Crystal record: BaLaCu2Sn2 (P-3m1)

BaLaCu2Sn2 was built from BaLaAu2Sn2 (P-3m1) by replacing Au by Cu.

We optimised the atoms and lattice with plane-wave PBEsol, keeping the symmetry. For comparison we relaxed it with the machine-learned potential MACE-MPA-0.

Computing times, on virtual CPUs of a shared AMD EPYC server
Method | k-points | One run
PBEsol | 10×10×5 | 47 s on 1 CPU
r2SCAN | 10×10×5 | 61 s on 1 CPU
HSE06 | 8×8×4 | 47 s on 6 CPUs
MACE-MPA-0 | n/a | under 1 s on 1 CPU
One run is the wall time to compute the 6-atom cell from scratch, at fixed geometry with those k-points, plus any analysis of its bands, orbitals and charges, which differs between methods.

The plasma energy is the unscreened one, from the bands' slopes on the Fermi surface, which was sampled on a fine grid of its own, and not on the k-mesh. It is not the plasmon's energy, which is shifted by transitions between bands. Among metals that have been measured, Drude fits to optical data mostly come within 10% of such values for simple and noble metals. They are up to about 40% lower for transition metals and their compounds, and lower still for strongly correlated ones. The mean over directions is a root mean square. The product ρλ of resistivity and mean free path follows from the Fermi surface alone, which was sampled on a fine grid of its own, and not on the k-mesh. It assumes one mean free path λ for all electrons, and gives neither ρ nor λ by itself. The smaller it is, the less resistivity a thin film's or wire's surfaces add. As a guide to real films it is rough: among metals that have been measured, fits to resistivity against thickness match it for some, and are larger for most, at times tenfold. The mean over directions is a harmonic one, and can be far from the value in any one direction: here the values in the basal plane and along c differ by a factor of up to 1.8.

The crystal is trigonal (P-3m1). Its primitive cell in POSCAR format:
BaLaCu2Sn2
1.0
4.6798 0 0
-2.3399 4.0528 0
0 0 8.2425
Sn Ba La Cu
2 1 1 2
Direct
0.3333 0.6667 0.7109
0.6667 0.3333 0.2891
0 0 0
0 0 0.5
0.3333 0.6667 0.3098
0.6667 0.3333 0.6902

Method | Formation energy (eV/atom) | Volume per atom (Å³) | Drude plasma energy (mean over directions), in eV | Resistivity times mean free path, ρλ (mean over directions), in 10⁻¹⁶ Ω m²
PBEsol | −0.509 | 26.06 | 2.71 | 31.1
MACE-MPA-0 | −0.519 | 27.47 | n/a | n/a

It has no band gap in PBEsol. It has none in HSE06 either.

At 0 K, MACE-MPA-0 finds no imaginary vibration in a supercell of 48 atoms.